Relaxed structures: MgCdZnO3

In MgCdZnO3, one Zn atom in 6 was replaced by Li, Ni or In. All runs used one cell of 36 atoms, in which the atoms and the lattice relaxed.

Li substituting for Zn in MgCdZnO3 (Cm), 1 in 6, relaxed in PBEsol:
36
Lattice="4.9446 -2.3794 -5.0021 4.9446 2.3794 5.0021 0 -9.4665 -0.0068" pbc="T T T"
Mg 4.945 -7.122 -4.961
Mg 4.945 -2.393 -4.964
O 4.945 -10.566 -3.465
O 4.945 -5.841 -3.453
O 3.31 -8.501 -1.687
O 6.579 -8.501 -1.687
O 3.278 -3.747 -1.668
O 6.611 -3.747 -1.668
Cd 4.945 -2.345 -1.665
Cd 4.945 -7.052 -1.594
Mg 3.303 -4.754 0.036
Mg 6.586 -4.754 0.036
Mg 3.295 -0.012 0.041
Mg 6.595 -0.012 0.041
O 1.644 -5.825 0.113
O 4.945 -5.791 0.119
O 8.246 -5.825 0.113
O 1.646 -1.109 0.129
O 4.945 -1.103 0.132
O 8.243 -1.109 0.129
O 3.261 -8.194 1.505
O 6.628 -8.194 1.505
O 3.291 -3.455 1.54
O 6.598 -3.455 1.54
Zn 1.669 -7.1 1.618
Li 4.945 -7.053 1.624
Zn 8.22 -7.1 1.618
Zn 1.646 -2.359 1.646
Zn 4.945 -2.364 1.646
Zn 8.244 -2.359 1.646
O 4.945 -6.127 3.346
Cd 3.322 -4.73 3.328
Cd 6.567 -4.73 3.328
O 4.945 -1.378 3.337
Cd 3.314 0.083 3.292
Cd 6.575 0.083 3.292

Ni substituting for Zn in MgCdZnO3 (Cm), 1 in 6, spin-polarized, relaxed in PBEsol:
36
Lattice="5.0164 -2.3435 -5.0197 5.0164 2.3435 5.0197 0 -9.3284 -0.0045" pbc="T T T"
Mg 5.016 -6.998 -5.004
Mg 5.016 -2.383 -4.988
O 5.016 -10.418 -3.503
O 5.016 -5.738 -3.484
O 3.347 -8.359 -1.673
O 6.686 -8.359 -1.673
Cd 5.016 -6.957 -1.672
O 3.355 -3.719 -1.655
O 6.678 -3.719 -1.655
Cd 1.696 -2.295 -1.68
Cd 5.016 -2.299 -1.666
Cd 8.336 -2.295 -1.68
Mg 3.34 0.002 0.038
Mg 6.693 0.002 0.038
O 1.656 -5.727 0.106
O 8.377 -5.727 0.106
Mg 3.344 -4.701 0.052
Mg 6.688 -4.701 0.052
O 1.683 -1.068 0.135
O 8.35 -1.068 0.135
O 5.016 -1.043 0.135
O 5.016 -5.779 0.182
O 3.31 -8.019 1.529
O 6.722 -8.019 1.529
O 3.352 -3.404 1.538
O 6.681 -3.404 1.538
Ni 5.016 -7.074 1.631
Zn 1.639 -6.968 1.635
Zn 8.394 -6.968 1.635
Zn 1.679 -2.331 1.65
Zn 5.016 -2.318 1.641
Zn 8.353 -2.331 1.65
O 5.016 -6.103 3.293
Cd 3.369 -4.65 3.337
Cd 6.664 -4.65 3.337
O 5.016 -1.324 3.334

In substituting for Zn in MgCdZnO3 (Cm), 1 in 6, relaxed in PBEsol:
36
Lattice="5.0015 -2.3905 -5.049 5.0015 2.3905 5.049 0 -9.5222 -0.0015" pbc="T T T"
Mg 5.001 -7.167 -5.013
Mg 5.001 -2.412 -4.967
O 5.001 -10.634 -3.485
O 5.001 -5.863 -3.527
Zn 3.383 -9.506 -3.386
Zn 6.62 -9.506 -3.386
O 3.32 -8.536 -1.678
O 6.683 -8.536 -1.678
Cd 5.001 -7.123 -1.746
Cd 1.709 -7.045 -1.672
Cd 8.294 -7.045 -1.672
O 3.348 -3.801 -1.696
O 6.655 -3.801 -1.696
Cd 1.673 -2.415 -1.653
Cd 5.001 -2.362 -1.669
Cd 8.33 -2.415 -1.653
Mg 3.316 -4.736 0.025
Mg 6.687 -4.736 0.025
Mg 3.311 -0.051 0.001
Mg 6.692 -0.051 0.001
O 5.001 -5.816 0.087
O 1.652 -1.108 0.113
O 5.001 -1.078 0.128
O 8.351 -1.108 0.113
O 1.676 -5.84 0.156
O 8.327 -5.84 0.156
O 3.26 -8.294 1.536
O 6.743 -8.294 1.536
O 3.335 -3.464 1.532
O 6.667 -3.464 1.532
Zn 1.661 -2.374 1.639
Zn 5.001 -2.368 1.636
Zn 8.342 -2.374 1.639
In 5.001 -7.151 1.682
O 5.001 -1.428 3.364
O 5.001 -6.081 3.453
